Relaxed structures: SnBi2Te4

In a sheet of SnBi2Te4, every Bi atom was replaced by Sc, Ga or Sb. Each began in the structure of SnBi2Te4, and the atoms and the in-plane lattice relaxed within its symmetry.

A sheet of SnBi2Te4, relaxed in PBEsol (VASP):
7
Lattice="4.3771 0 0 -2.1885 3.7907 0 0 0 24.2907" pbc="T T F"
Te 0 0 6.564
Bi 0 2.527 8.261
Te 2.189 1.264 10.294
Sn 0 0 12.145
Te 0 2.527 13.996
Bi 2.189 1.264 16.03
Te 0 0 17.726

A sheet of SnSc2Te4, relaxed in PBEsol (VASP):
7
Lattice="4.1812 0 0 -2.0906 3.621 0 0 0 23.4928" pbc="T T F"
Te 0 0 6.46
Sc 0 2.414 7.932
Te 2.091 1.207 9.785
Sn 0 0 11.746
Te 0 2.414 13.708
Sc 2.091 1.207 15.56
Te 0 0 17.033

A sheet of SnGa2Te4, unstable to distortion according to a learned potential, relaxed in PBEsol (VASP):
7
Lattice="4.0855 0 0 -2.0428 3.5382 0 0 0 23.1961" pbc="T T F"
Te 0 0 6.459
Ga 0 2.359 7.801
Te 2.043 1.179 9.714
Sn 0 0 11.598
Te 0 2.359 13.482
Ga 2.043 1.179 15.395
Te 0 0 16.737

A sheet of SnSb2Te4, relaxed in PBEsol (VASP):
7
Lattice="4.2939 0 0 -2.147 3.7186 0 0 0 23.5284" pbc="T T F"
Te 0 0 6.255
Sb 0 2.479 7.915
Te 2.147 1.24 9.87
Sn 0 0 11.764
Te 0 2.479 13.658
Sb 2.147 1.24 15.614
Te 0 0 17.273
